Relaxed structures from a DFT study of interstitial Mg in TiO2 (P42/mnm)

They can include metastable forms and reference structures, such as a clean host or a free molecule. Learned potentials proposed many of the starting structures, and made any amorphous part.

A periodic cell (MgO52Ti26, charge +2), relaxed in r2SCAN:
79
Lattice="9.1927 0 -2.9531 0 4.5963 -8.8593 4.5963 9.1927 0" pbc="T T T"
Ti 6.9 6.987 -10.359
O 10.155 12.895 -10.384
O 8.24 5.49 -10.276
O 10.115 8.349 -10.312
O 8.267 10.038 -10.344
Ti 11.51 11.406 -10.3
Mg 2.303 4.599 -8.853
Ti 9.319 4.573 -8.917
O 6.021 6.034 -8.851
O 10.605 6.018 -8.867
O 1.276 6.165 -8.852
O 3.223 7.792 -8.854
O 7.815 7.814 -8.858
Ti 4.596 9.182 -8.856
O 5.971 10.591 -8.85
O 7.915 12.219 -8.852
O 12.425 12.364 -8.869
Ti 4.946 4.548 -8.849
Ti 9.223 9.185 -8.811
O 10.574 10.616 -8.831
O 0.984 3.8 -7.485
O 3.622 5.392 -7.485
O 8.299 5.504 -7.411
Ti 6.957 6.931 -7.362
Ti 2.265 7.044 -7.357
O 5.522 8.317 -7.375
O 10.119 8.301 -7.375
O 3.692 10.063 -7.365
O 12.914 10.076 -7.353
Ti 6.955 11.336 -7.364
Ti 11.614 11.451 -7.365
O 5.568 3.716 -7.317
O 8.282 10.027 -7.341
Ti 4.522 4.634 -5.959
Ti 9.119 4.614 -5.975
O 3.194 3.179 -5.914
O 7.806 3.199 -5.887
O 5.968 6.027 -5.919
O 10.57 6.018 -5.916
O 3.234 7.788 -5.892
O 7.818 7.773 -5.883
Ti 4.635 9.168 -5.886
O 5.977 10.603 -5.888
O 10.581 10.591 -5.91
Ti 9.274 9.159 -5.828
O 10.106 3.764 -4.455
O 12.82 10.075 -4.484
Ti 2.316 2.294 -4.425
Ti 6.765 2.339 -4.428
O 0.908 3.709 -4.426
O 5.473 3.715 -4.439
O 3.678 5.49 -4.435
O 8.266 5.491 -4.425
Ti 11.439 6.846 -4.442
Ti 2.327 6.902 -4.402
Ti 6.87 6.889 -4.445
O 5.518 8.299 -4.41
O 10.092 8.287 -4.385
O 8.289 10.082 -4.418
O 3.218 3.188 -2.956
O 7.817 3.176 -2.968
Ti 4.566 4.622 -2.959
Ti 9.164 4.629 -2.99
O 5.958 6.002 -2.952
Ti 13.448 9.247 -2.958
O 1.406 1.419 -2.927
O 5.967 1.424 -2.927
O 10.574 5.979 -2.94
O 3.231 7.764 -2.926
O 7.784 7.772 -2.93
O 12.372 7.757 -2.948
Ti 4.669 9.161 -2.897
Ti 9.079 9.211 -2.882
Ti 2.225 2.451 -1.491
O 5.508 3.724 -1.482
O 3.672 5.475 -1.469
Ti 6.921 6.762 -1.49
O 3.623 0.792 -1.357
O 5.576 8.398 -1.36

A periodic cell (MgO128Ti64, charge +2), relaxed in r2SCAN:
193
Lattice="-9.1927 -9.1927 0 9.1927 -9.1927 0 0 -9.1927 11.8124" pbc="T T T"
O 1.272 -16.814 0
O -1.375 -15.197 0.002
Ti -0.013 -13.77 0
Ti 4.614 -13.768 0.002
O 1.387 -12.383 0
O 5.988 -12.388 -0.001
O -5.875 -10.761 0.001
O -1.425 -10.577 0.001
O 7.757 -10.599 0
Mg -6.897 -9.191 0.002
Ti -4.279 -9.242 -0.001
Ti 4.606 -9.206 0.002
O -3.166 -7.784 -0.001
O 1.392 -7.792 0.001
O -5.979 -5.978 -0.001
O -1.397 -5.994 0
O 3.204 -5.999 0
Ti 4.603 -4.609 0
O 1.377 -3.212 0.001
O -8.214 -9.996 1.368
O -5.581 -8.385 1.368
O -0.947 -17.494 1.537
Ti -2.316 -16.048 1.481
Ti 2.268 -15.937 1.496
O -3.688 -14.689 1.467
O 0.912 -14.628 1.498
O -5.513 -12.949 1.498
O -0.916 -12.886 1.468
O 3.689 -12.887 1.48
Ti -6.862 -11.634 1.498
Ti -2.268 -11.512 1.488
Ti 2.295 -11.475 1.472
Ti 6.876 -11.524 1.518
O -3.655 -10.081 1.537
O 0.891 -10.089 1.47
O 5.498 -10.095 1.484
O -0.911 -8.286 1.484
O 3.699 -8.295 1.47
Ti -2.269 -6.859 1.511
Ti 2.303 -6.9 1.471
O -3.687 -5.48 1.473
O 0.902 -5.496 1.48
O -0.918 -3.708 1.474
Ti 0.097 -18.418 2.933
O 1.404 -16.965 2.936
Ti 4.6 -13.773 2.948
O -6.006 -10.61 2.936
O 7.832 -10.612 2.937
Ti -4.687 -9.152 2.934
Ti 0.008 -9.195 2.949
Ti 4.6 -9.182 2.947
O -3.241 -7.771 2.936
O -3.211 -16.971 2.959
O -1.4 -15.175 2.951
O 3.217 -15.19 2.959
Ti -4.566 -13.827 3.003
Ti -0.023 -13.748 3.005
O -7.818 -12.385 2.959
O -3.202 -12.4 2.95
O 1.381 -12.371 2.954
O 5.99 -12.381 2.965
O -1.392 -10.604 2.956
O 3.194 -10.587 2.952
O 1.398 -7.795 2.951
O -1.4 -6.001 2.966
O 3.211 -6.011 2.955
Ti 0 -4.612 2.95
O 0.915 -19.281 4.431
O -0.882 -17.491 4.405
O 3.676 -17.486 4.431
Ti -2.257 -16.115 4.419
O -3.689 -14.694 4.449
O 0.893 -14.678 4.423
O 5.497 -14.684 4.428
O -5.495 -12.897 4.423
O -0.913 -12.882 4.447
O 3.691 -12.887 4.422
O 8.288 -12.893 4.428
Ti -2.346 -11.467 4.422
Ti 2.286 -11.485 4.418
Ti 6.926 -11.465 4.442
O -3.72 -10.084 4.404
O 0.9 -10.081 4.438
O 5.504 -10.086 4.427
O -0.913 -8.297 4.425
O 3.692 -8.301 4.438
Ti -2.334 -6.921 4.441
Ti 2.315 -6.902 4.419
O 0.9 -5.495 4.422
Ti 2.282 -16.08 4.457
Ti -6.875 -11.493 4.452
O -1.404 -19.77 5.912
Ti -0.013 -18.366 5.907
O -3.198 -16.999 5.901
O 1.388 -16.978 5.905
O -5.998 -15.186 5.909
O -1.399 -15.201 5.914
O 3.194 -15.185 5.903
Ti -4.593 -13.782 5.929
Ti -0.015 -13.796 5.93
Ti 4.604 -13.781 5.882
O -7.796 -12.39 5.903
O -3.204 -12.375 5.913
O 1.396 -12.39 5.908
O 5.99 -12.375 5.898
O -5.99 -10.597 5.906
O -1.405 -10.577 5.901
O 3.202 -10.598 5.907
Ti -4.587 -9.208 5.909
Ti -0.014 -9.174 5.902
Ti 4.603 -9.21 5.904
O -3.197 -7.805 5.912
O 1.388 -7.785 5.906
O -1.398 -6.008 5.899
Ti -0.009 -4.6 5.882
O -0.913 -22.074 7.363
Ti -2.345 -20.654 7.393
Ti 2.276 -20.675 7.392
O -3.72 -19.277 7.407
O 0.899 -19.274 7.374
O -5.516 -17.486 7.382
O -0.914 -17.49 7.385
O 3.691 -17.493 7.375
Ti -6.918 -16.082 7.359
Ti -2.336 -16.111 7.37
Ti 2.305 -16.091 7.393
Ti 6.936 -16.105 7.39
O -8.299 -14.678 7.389
O -3.698 -14.683 7.384
O 0.9 -14.687 7.39
O 5.504 -14.693 7.365
O -5.503 -12.888 7.39
O -0.906 -12.891 7.385
O 3.697 -12.897 7.388
Ti -2.268 -11.462 7.371
Ti 2.307 -11.495 7.354
O -3.689 -10.085 7.387
O 0.915 -10.089 7.381
O -0.881 -8.299 7.409
Ti -0.036 -22.943 8.808
O -1.399 -15.194 8.846
Ti 4.613 -13.824 8.809
O -3.202 -12.382 8.846
O -3.202 -21.593 8.861
O 1.38 -21.565 8.857
O -1.391 -19.797 8.853
O 3.193 -19.78 8.86
Ti -0.008 -18.392 8.863
Ti 4.583 -18.381 8.863
Ti -4.698 -18.348 8.878
O -7.789 -16.965 8.877
O -3.241 -16.964 8.876
O 1.397 -16.988 8.86
O 5.982 -16.972 8.855
O -5.976 -15.191 8.854
O 3.209 -15.204 8.858
O 7.793 -15.175 8.862
Ti -4.603 -13.772 8.862
Ti -0.008 -13.801 8.864
O 1.374 -12.385 8.854
O -1.361 -10.611 8.876
O 3.187 -10.61 8.876
Ti 0.081 -9.231 8.875
O 0.912 -23.819 10.315
O -0.914 -22.078 10.345
O 3.688 -22.08 10.332
Ti -2.283 -20.718 10.33
Ti 2.288 -20.677 10.34
O -3.654 -19.274 10.275
O 0.892 -19.28 10.341
O 5.502 -19.29 10.327
O -0.908 -17.48 10.327
O 3.699 -17.485 10.342
O 8.246 -17.494 10.275
Ti 2.298 -16.099 10.339
Ti 6.855 -16.064 10.323
Ti -2.282 -16.05 10.294
Ti -6.937 -15.943 10.312
O -3.684 -14.675 10.338
O 0.901 -14.688 10.332
O 5.506 -14.69 10.344
O -0.916 -12.902 10.338
O 3.679 -12.947 10.315
Ti 2.323 -11.632 10.314
Ti -2.333 -11.527 10.302
O -5.58 -17.581 10.445
O 0.98 -9.997 10.445
O -3.227 -21.571 11.81
O 3.199 -19.783 11.811
Ti -0.013 -18.37 11.808
Ti 8.87 -18.332 11.811
O 6.016 -16.998 11.81
Ti -0.022 -13.808 11.81

A periodic cell (MgO52Ti26, charge +1, net moment 1 μB), relaxed in HSE06:
79
Lattice="9.1927 0 -2.9531 0 4.5963 -8.8593 4.5963 9.1927 0" pbc="T T T"
O 10.149 12.906 -10.367
O 8.249 5.486 -10.294
Ti 6.913 7.01 -10.346
O 10.117 8.344 -10.318
O 8.289 10.041 -10.348
Ti 11.502 11.4 -10.265
Mg 2.3 4.597 -8.854
Ti 4.974 4.587 -8.85
Ti 9.351 4.617 -8.928
O 6.043 6.03 -8.863
O 10.611 6.022 -8.873
O 1.312 6.184 -8.858
O 3.213 7.801 -8.851
O 7.819 7.818 -8.87
O 12.402 12.354 -8.871
Ti 9.215 9.133 -8.812
Ti 4.612 9.207 -8.847
O 5.976 10.572 -8.84
O 10.591 10.602 -8.844
O 7.881 12.203 -8.836
O 0.954 3.814 -7.483
O 3.634 5.381 -7.481
O 8.314 5.497 -7.403
Ti 2.266 7.059 -7.366
O 5.502 8.32 -7.369
O 10.133 8.309 -7.381
O 8.309 10.037 -7.361
O 3.693 10.068 -7.368
O 12.908 10.082 -7.358
Ti 6.991 11.306 -7.39
Ti 11.613 11.45 -7.364
O 5.545 3.702 -7.34
Ti 6.922 6.928 -7.281
Ti 4.534 4.64 -5.967
Ti 9.092 4.602 -6
O 5.935 5.985 -5.998
O 7.85 7.814 -5.956
O 3.183 3.158 -5.912
O 7.803 3.197 -5.903
O 10.591 6.015 -5.926
O 3.229 7.788 -5.898
Ti 4.64 9.181 -5.878
O 5.99 10.587 -5.887
O 10.592 10.601 -5.9
Ti 9.27 9.136 -5.812
Ti 2.32 2.315 -4.451
O 10.105 3.762 -4.454
O 12.832 10.071 -4.469
Ti 6.738 2.317 -4.415
O 0.9 3.708 -4.447
O 5.47 3.713 -4.44
O 3.694 5.482 -4.442
O 8.291 5.477 -4.438
Ti 11.427 6.815 -4.446
Ti 2.36 6.926 -4.38
Ti 6.871 6.894 -4.434
O 5.486 8.318 -4.4
O 10.08 8.279 -4.397
O 8.3 10.071 -4.407
O 3.2 3.181 -2.967
O 7.803 3.192 -2.96
Ti 4.579 4.623 -2.959
Ti 9.153 4.641 -3.001
O 12.353 7.752 -2.957
Ti 13.416 9.204 -2.956
O 1.406 1.421 -2.925
O 5.987 1.435 -2.937
O 5.928 5.97 -2.882
O 10.573 5.978 -2.943
O 3.214 7.752 -2.925
O 7.8 7.798 -2.856
Ti 4.701 9.21 -2.886
Ti 9.062 9.205 -2.871
Ti 2.222 2.485 -1.482
O 5.489 3.705 -1.468
O 3.665 5.454 -1.463
Ti 6.941 6.752 -1.528
O 3.65 0.795 -1.357
O 5.551 8.408 -1.364

A periodic cell (MgO52Ti26, charge +1, net moment 1 μB), relaxed in DD-RSH-CAM:
79
Lattice="9.1927 0 -2.9531 0 4.5963 -8.8593 4.5963 9.1927 0" pbc="T T T"
Ti 6.908 7.004 -10.365
O 10.148 12.905 -10.355
O 8.253 5.49 -10.305
O 10.112 8.342 -10.319
O 8.297 10.037 -10.346
Ti 11.499 11.401 -10.269
Mg 2.298 4.598 -8.853
Ti 4.961 4.608 -8.854
Ti 9.329 4.625 -8.918
O 6.054 6.036 -8.872
O 10.615 6.026 -8.874
O 1.336 6.186 -8.857
O 3.209 7.812 -8.851
O 7.816 7.815 -8.877
O 12.402 12.347 -8.874
Ti 9.218 9.136 -8.815
Ti 4.609 9.203 -8.843
O 5.982 10.566 -8.83
O 10.596 10.594 -8.844
O 7.857 12.204 -8.829
O 0.949 3.822 -7.484
O 3.638 5.379 -7.485
O 5.542 3.704 -7.353
O 8.32 5.495 -7.406
Ti 2.269 7.054 -7.367
O 5.5 8.322 -7.366
O 10.128 8.31 -7.379
O 8.314 10.039 -7.36
O 3.696 10.07 -7.366
O 12.911 10.087 -7.352
Ti 6.987 11.311 -7.369
Ti 11.593 11.456 -7.369
Ti 6.931 6.937 -7.313
Ti 4.561 4.641 -5.961
Ti 9.102 4.598 -5.988
O 5.941 5.99 -6.028
O 7.845 7.81 -5.977
O 3.184 3.152 -5.909
O 7.796 3.195 -5.908
O 10.594 6.012 -5.927
O 3.223 7.79 -5.896
Ti 4.634 9.182 -5.873
O 5.999 10.584 -5.882
O 10.594 10.604 -5.9
Ti 9.251 9.135 -5.824
O 0.9 3.712 -4.453
O 10.104 3.755 -4.457
Ti 11.431 6.819 -4.453
O 12.83 10.071 -4.458
Ti 2.322 2.318 -4.441
Ti 6.754 2.313 -4.42
O 5.471 3.721 -4.444
O 3.707 5.492 -4.446
O 8.303 5.468 -4.442
Ti 2.353 6.919 -4.386
Ti 6.869 6.892 -4.429
O 5.476 8.327 -4.395
O 10.064 8.273 -4.396
O 8.297 10.06 -4.401
O 3.198 3.188 -2.964
O 7.796 3.199 -2.966
Ti 4.588 4.633 -2.956
Ti 9.161 4.637 -3.004
O 12.338 7.749 -2.956
Ti 13.427 9.184 -2.955
O 1.407 1.429 -2.923
O 5.988 1.445 -2.939
O 5.935 5.968 -2.858
O 10.575 5.979 -2.945
O 3.207 7.753 -2.923
Ti 4.688 9.218 -2.894
Ti 9.066 9.173 -2.878
O 7.798 7.79 -2.83
Ti 2.235 2.477 -1.485
O 5.485 3.708 -1.468
O 3.667 5.456 -1.463
Ti 6.941 6.74 -1.498
O 3.656 0.79 -1.353
O 5.543 8.414 -1.358

A periodic cell (MgO52Ti26, charge +2), relaxed in HSE06:
79
Lattice="9.1927 0 -2.9531 0 4.5963 -8.8593 4.5963 9.1927 0" pbc="T T T"
Ti 6.896 6.989 -10.365
O 10.15 12.898 -10.372
O 8.242 5.488 -10.287
O 10.111 8.349 -10.313
O 8.275 10.041 -10.344
Ti 11.509 11.403 -10.293
Ti 9.321 4.585 -8.92
O 10.607 6.023 -8.868
O 1.288 6.172 -8.855
O 3.217 7.801 -8.855
O 7.811 7.811 -8.857
Ti 4.597 9.184 -8.856
O 12.423 12.357 -8.869
Mg 2.303 4.598 -8.849
Ti 4.955 4.562 -8.848
O 6.031 6.032 -8.848
Ti 9.226 9.177 -8.808
O 5.978 10.583 -8.848
O 10.583 10.606 -8.835
O 7.907 12.21 -8.85
O 0.97 3.802 -7.476
O 3.636 5.392 -7.476
O 8.305 5.504 -7.404
Ti 6.959 6.937 -7.357
Ti 2.26 7.052 -7.358
O 5.517 8.318 -7.374
O 10.114 8.303 -7.372
O 3.695 10.066 -7.366
O 12.919 10.076 -7.356
Ti 6.964 11.326 -7.362
Ti 11.622 11.448 -7.368
O 5.564 3.721 -7.325
O 8.287 10.028 -7.344
Ti 4.522 4.625 -5.961
Ti 9.114 4.612 -5.979
O 3.196 3.171 -5.91
O 7.802 3.196 -5.894
O 5.972 6.029 -5.916
O 10.578 6.017 -5.916
O 3.227 7.792 -5.895
O 7.812 7.774 -5.881
Ti 4.634 9.168 -5.89
O 5.988 10.595 -5.886
O 10.586 10.594 -5.907
Ti 9.28 9.164 -5.823
O 10.101 3.763 -4.453
O 12.825 10.068 -4.473
Ti 2.313 2.296 -4.425
Ti 6.76 2.34 -4.427
O 0.902 3.715 -4.435
O 5.47 3.713 -4.44
O 3.688 5.488 -4.439
O 8.272 5.489 -4.426
Ti 11.438 6.844 -4.445
Ti 2.33 6.901 -4.398
Ti 6.868 6.888 -4.449
O 5.51 8.302 -4.407
O 10.084 8.288 -4.392
O 8.293 10.078 -4.411
O 3.209 3.195 -2.958
O 7.804 3.186 -2.965
Ti 4.567 4.622 -2.957
Ti 9.161 4.633 -2.992
O 5.967 6.001 -2.951
Ti 13.438 9.23 -2.955
O 1.404 1.426 -2.931
O 5.967 1.432 -2.931
O 10.577 5.981 -2.942
O 3.225 7.763 -2.93
O 7.784 7.767 -2.929
O 12.36 7.759 -2.949
Ti 4.67 9.168 -2.894
Ti 9.075 9.204 -2.878
Ti 2.221 2.46 -1.491
O 5.504 3.723 -1.479
O 3.678 5.472 -1.471
Ti 6.925 6.752 -1.489
O 3.635 0.791 -1.365
O 5.562 8.397 -1.366

A periodic cell (MgO52Ti26, charge +1, atomic moments summing to 0.9 μB), relaxed in HSE06:
79
Lattice="9.1927 0 -2.9531 0 4.5963 -8.8593 4.5963 9.1927 0" pbc="T T T"
O 10.158 12.907 -10.372
O 8.243 5.487 -10.288
Ti 6.906 7 -10.339
O 10.116 8.346 -10.32
O 8.288 10.04 -10.347
Ti 11.502 11.404 -10.28
Mg 2.3 4.599 -8.855
Ti 9.325 4.592 -8.911
O 6.036 6.034 -8.868
O 10.604 6.021 -8.867
O 1.291 6.173 -8.856
O 3.215 7.796 -8.85
O 7.817 7.815 -8.874
O 12.419 12.353 -8.872
Ti 4.957 4.568 -8.849
Ti 4.612 9.208 -8.849
Ti 9.205 9.157 -8.82
O 5.976 10.578 -8.837
O 10.588 10.607 -8.841
O 7.9 12.214 -8.83
O 0.968 3.805 -7.482
O 3.621 5.389 -7.48
O 8.309 5.492 -7.411
Ti 2.276 7.043 -7.36
O 5.509 8.316 -7.37
O 10.134 8.314 -7.383
O 8.305 10.036 -7.353
O 3.692 10.066 -7.365
O 12.91 10.076 -7.353
Ti 6.973 11.327 -7.383
Ti 11.598 11.451 -7.362
O 5.551 3.701 -7.333
Ti 6.926 6.922 -7.296
Ti 4.533 4.645 -5.954
Ti 9.106 4.609 -5.981
O 5.934 5.989 -5.997
O 7.857 7.806 -5.956
O 3.189 3.161 -5.908
O 7.804 3.196 -5.896
O 10.579 6.017 -5.921
O 3.231 7.784 -5.896
Ti 4.642 9.176 -5.881
O 5.985 10.589 -5.885
O 10.591 10.603 -5.907
Ti 9.264 9.137 -5.828
O 10.108 3.76 -4.459
O 12.826 10.072 -4.473
Ti 2.319 2.308 -4.445
Ti 6.758 2.326 -4.421
O 0.908 3.708 -4.438
O 5.473 3.721 -4.442
O 3.686 5.488 -4.44
O 8.285 5.478 -4.437
Ti 11.431 6.832 -4.44
Ti 2.335 6.92 -4.389
Ti 6.883 6.889 -4.436
O 5.5 8.307 -4.405
O 10.085 8.284 -4.386
O 8.29 10.069 -4.414
O 3.208 3.18 -2.962
O 7.805 3.19 -2.968
Ti 4.574 4.626 -2.956
Ti 9.16 4.622 -2.992
O 12.36 7.751 -2.955
Ti 13.437 9.224 -2.954
O 1.402 1.418 -2.929
O 5.974 1.438 -2.936
O 5.928 5.976 -2.887
O 10.573 5.982 -2.943
O 3.22 7.756 -2.925
O 7.811 7.797 -2.862
Ti 4.685 9.19 -2.9
Ti 9.084 9.222 -2.885
Ti 2.239 2.46 -1.488
O 5.487 3.707 -1.473
O 3.662 5.457 -1.463
Ti 6.931 6.773 -1.537
O 3.64 0.803 -1.357
O 5.565 8.398 -1.364

A periodic cell (MgO52Ti26, charge +2), relaxed in DD-RSH-CAM:
79
Lattice="9.1927 0 -2.9531 0 4.5963 -8.8593 4.5963 9.1927 0" pbc="T T T"
Ti 6.9 6.987 -10.367
O 10.139 12.894 -10.375
O 8.25 5.488 -10.29
O 10.105 8.345 -10.326
O 8.287 10.045 -10.334
Ti 11.503 11.398 -10.292
Mg 2.307 4.598 -8.85
Ti 9.32 4.599 -8.917
O 10.625 6.019 -8.871
O 1.313 6.176 -8.852
O 3.226 7.792 -8.853
O 7.815 7.809 -8.863
Ti 4.602 9.184 -8.857
O 5.98 10.586 -8.851
O 7.892 12.208 -8.85
O 12.402 12.362 -8.88
Ti 4.958 4.576 -8.848
O 6.054 6.027 -8.85
Ti 9.237 9.162 -8.808
O 10.607 10.584 -8.831
O 0.971 3.809 -7.481
O 3.648 5.382 -7.48
O 8.319 5.509 -7.395
Ti 6.964 6.943 -7.355
Ti 2.264 7.054 -7.361
O 5.519 8.312 -7.372
O 10.108 8.293 -7.359
O 8.296 10.027 -7.357
O 3.702 10.063 -7.377
O 12.928 10.086 -7.35
Ti 6.967 11.323 -7.365
Ti 11.619 11.455 -7.371
O 5.558 3.713 -7.331
Ti 4.53 4.612 -5.958
Ti 9.116 4.607 -5.973
O 3.186 3.172 -5.91
O 7.792 3.198 -5.886
O 5.988 6.021 -5.93
O 10.594 6.005 -5.915
O 3.215 7.802 -5.894
O 7.793 7.789 -5.873
Ti 4.633 9.169 -5.894
O 6.001 10.584 -5.891
O 10.593 10.596 -5.908
Ti 9.273 9.173 -5.825
Ti 6.856 6.887 -4.452
O 12.828 10.071 -4.46
Ti 2.307 2.295 -4.425
Ti 6.765 2.334 -4.422
O 0.887 3.706 -4.447
O 5.463 3.713 -4.435
O 10.09 3.764 -4.441
O 3.697 5.498 -4.447
O 8.27 5.493 -4.435
Ti 11.433 6.842 -4.443
Ti 2.337 6.901 -4.394
O 5.493 8.299 -4.41
O 10.075 8.293 -4.395
O 8.296 10.087 -4.405
O 3.182 3.214 -2.965
O 7.799 3.188 -2.963
Ti 4.562 4.624 -2.957
Ti 9.15 4.641 -2.991
Ti 13.44 9.209 -2.952
O 1.411 1.426 -2.922
O 5.976 1.433 -2.923
O 5.969 6.002 -2.944
O 10.564 5.991 -2.948
O 12.358 7.746 -2.945
O 3.217 7.766 -2.919
O 7.763 7.773 -2.934
Ti 4.662 9.18 -2.895
Ti 9.075 9.193 -2.885
Ti 2.221 2.465 -1.487
O 5.49 3.721 -1.487
O 3.68 5.474 -1.465
Ti 6.929 6.749 -1.487
O 3.638 0.788 -1.364
O 5.555 8.409 -1.362

A periodic cell (MgO52Ti26, charge +1, atomic moments summing to 0.9 μB), relaxed in DD-RSH-CAM:
79
Lattice="9.1927 0 -2.9531 0 4.5963 -8.8593 4.5963 9.1927 0" pbc="T T T"
O 10.152 12.904 -10.37
O 8.249 5.486 -10.296
Ti 6.901 6.993 -10.348
O 10.115 8.338 -10.33
O 8.3 10.041 -10.336
Ti 11.501 11.402 -10.282
Mg 2.305 4.596 -8.858
Ti 4.952 4.578 -8.852
Ti 9.317 4.605 -8.906
O 6.056 6.018 -8.867
O 10.624 6.015 -8.867
O 1.312 6.171 -8.852
O 7.814 7.811 -8.883
O 12.404 12.362 -8.881
O 3.224 7.788 -8.848
Ti 9.215 9.149 -8.825
Ti 4.61 9.202 -8.849
O 5.972 10.584 -8.839
O 10.608 10.584 -8.838
O 7.894 12.215 -8.837
O 0.97 3.811 -7.484
O 3.635 5.382 -7.485
O 8.322 5.491 -7.403
Ti 2.278 7.041 -7.362
O 5.51 8.314 -7.37
O 10.128 8.305 -7.377
O 8.309 10.042 -7.37
O 3.696 10.064 -7.376
Ti 6.974 11.331 -7.381
Ti 11.592 11.454 -7.367
O 5.546 3.694 -7.345
Ti 6.932 6.925 -7.309
O 12.918 10.088 -7.348
Ti 4.555 4.64 -5.951
Ti 9.112 4.605 -5.967
O 5.948 5.98 -6.016
O 7.85 7.813 -5.97
O 3.18 3.164 -5.907
O 7.793 3.198 -5.892
O 10.593 6.006 -5.919
O 3.217 7.797 -5.898
Ti 4.638 9.177 -5.885
O 5.998 10.583 -5.896
O 10.597 10.601 -5.909
Ti 9.244 9.142 -5.84
O 0.892 3.699 -4.451
O 12.826 10.075 -4.455
Ti 2.313 2.308 -4.442
Ti 6.764 2.324 -4.422
O 5.466 3.72 -4.437
O 10.103 3.757 -4.444
O 3.7 5.5 -4.445
O 8.291 5.476 -4.44
Ti 11.429 6.837 -4.438
Ti 2.338 6.918 -4.386
Ti 6.878 6.894 -4.432
O 5.482 8.32 -4.406
O 10.07 8.288 -4.394
O 8.286 10.072 -4.411
O 3.186 3.201 -2.968
O 7.801 3.189 -2.963
Ti 4.578 4.634 -2.953
Ti 9.157 4.625 -2.99
Ti 13.444 9.207 -2.952
O 1.407 1.422 -2.918
O 5.973 1.436 -2.936
O 5.939 5.968 -2.87
O 10.564 5.993 -2.945
O 12.359 7.746 -2.948
O 3.212 7.766 -2.914
Ti 4.674 9.202 -2.902
Ti 9.082 9.199 -2.89
O 7.798 7.801 -2.836
Ti 2.241 2.464 -1.487
O 5.477 3.705 -1.474
O 3.661 5.462 -1.456
Ti 6.933 6.763 -1.519
O 3.642 0.807 -1.356
O 5.552 8.408 -1.359
